RbCdAsF6 (P312)

RbCdAsF6 was derived from RbHgBiF6 (P312) by replacing Hg by Cd, then replacing Bi by As.

The geometry is from r2SCAN (our DFT code, 500 eV cutoff) under symmetry constraints. Single-point runs followed with the hybrid HSE06 (our DFT code). Values from PBEsol (our DFT code) and the machine-learned potential SevenNet-0 follow a separate relaxation.

Computing times, on virtual CPUs of a shared Intel Xeon server
Method | k-points | One run
r2SCAN (our DFT code) | 5×5×4 | 87 s on 1 CPU
PBEsol (our DFT code) | 5×5×4 | 71 s on 1 CPU
r2SCAN+D3(BJ)-ATM (our DFT code) | 5×5×4 | 67 s on 1 CPU
TM (VASP) | 5×5×4 | not given
r2SCANh (VASP) | 3×3×2 | not given
HSE06 (our DFT code) | 3×3×2 | 1.9 min on 1 CPU
HSE06+BSE (VASP) | 4×4×4 | not given
SevenNet-0 | n/a | under 1 s on 1 CPU
One run is the wall time to compute the 9-atom cell from scratch, at fixed geometry with those k-points, plus any analysis of its bands, orbitals and charges, which differs between methods. The time of a method with +BSE in its name includes its semilocal bands and screening, but not the run whose gap it borrows.

A machine-learned potential finds that this structure, once disturbed, distorts and gains at least 8 meV per atom.

The crystal is trigonal (P312). Its primitive cell in POSCAR format:
RbCdAsF6
1.0
5.8194 0 0
-2.9097 5.0397 0
0 0 5.853
F Rb Cd As
6 1 1 1
Direct
0.0225 0.3897 0.6944
0.6103 0.6328 0.6944
0.3672 0.9775 0.6944
0.6103 0.9775 0.3056
0.3672 0.3897 0.3056
0.0225 0.6328 0.3056
0 0 0
0.6667 0.3333 0.5
0.3333 0.6667 0.5

Rb has 6 F at 2.84 Å; Cd has 6 F at 2.24 Å; As has 6 F at 2.06 Å.

Property | r2SCAN | HSE06 | PBEsol | SevenNet-0
Band gap (eV) | 4.61 | 5.62 | 4.14 | n/a
Formation energy (eV/atom) | −2.394 | n/a | −2.252 | −2.235
Volume per atom (Å³) | 19.07 | n/a | 19.04 | 19.63
Mean electronic permittivity | 2.26 | n/a | 2.36 | n/a
Highest TO phonon at Γ (cm⁻¹) | 443 | n/a | 437 | 396

In r2SCAN the valence edge is mainly F p and As s. Excitons were added by the Bethe-Salpeter equation (HSE06+BSE, in VASP), on PBEsol bands moved rigidly to the gap of HSE06. In tests, such excitons' binding energies lay up to 35% above those of published calculations. The ions are held still. In a polar crystal their screening weakens the real binding, at times severalfold if it is well under 1 eV. The equation's k-mesh and limited bands can put its refractive index 5% off, or 10% near the absorption edge. HSE06's gap is often 1 to 3 eV too narrow in a wide-gap crystal, and about 1 eV in a thin film, which puts the excitons too low by as much, and an index up to 15% too high. In HSE06+BSE, the lowest direct exciton's binding energy is 1.95 eV, the lowest bright exciton's energy is 3.72 eV and the mean refractive index at 589 nm is 1.71. The binding energy counts from the smallest direct gap, and that exciton is bright.

At 0 K, r2SCAN finds it unstable, with imaginary vibration at the zone centre (down to 111i cm⁻¹).